Computed properties of Sn3SiSe8 (C2/m)

This crystal was built from Ti3SiO8 (C2/m; itself made from TiO2 by substitution) by replacing O by Se, then replacing Ti by Sn.

How was it computed?
We optimised the atoms and lattice with plane-wave PBEsol in GPAW, keeping the symmetry. For comparison we relaxed it with the machine-learned potential PET-MAD-S 1.6.

Computing times, on virtual CPUs of a shared server
Method | k-points | One run
PBEsol (GPAW) | 6×6×6 | 3.3 min on 8 CPUs
HSE06 (VASP) | 3×3×3 | not given
PET-MAD-S 1.6 | n/a | under 1 s on 1 CPU
One run is the wall time to compute the 12-atom cell from scratch, at fixed geometry with those k-points, plus any analysis of its bands, orbitals and charges, which differs between methods.

A machine-learned potential finds that this structure, once disturbed, distorts and gains at least 160 meV per atom.

Where are the atoms?
The crystal is monoclinic (C2/m). Its primitive cell in POSCAR format:
Sn3SiSe8
1.0
6.0702 -3.8488 0.0566
6.0702 3.8488 0.0566
0.0776 0 6.2728
Se Si Sn
8 1 3
Direct
0.1034 0.6469 0.3761
0.6125 0.6125 0.1157
0.3875 0.3875 0.8843
0.3531 0.8966 0.6239
0.6469 0.1034 0.3761
0.1127 0.1127 0.1535
0.8873 0.8873 0.8465
0.8966 0.3531 0.6239
0 0 0.5
0.5 0.5 0.5
0.5 0 0
0 0.5 0

Si has 6 Se at 2.46 to 2.54 Å; Sn has 6 Se at 2.64 to 2.84 Å.

What does the calculation predict?
Property | PBEsol | PET-MAD-S 1.6
Formation energy (eV/atom) | −0.174 | −0.215
Volume per atom (Å³) | 24.42 | 25.41
Bulk modulus (GPa) | n/a | 46

It has no band gap in PBEsol.

What is known of its stability?
At 0 K, PET-MAD-S 1.6 finds it unstable, with imaginary vibration at the zone centre (down to 124i cm⁻¹).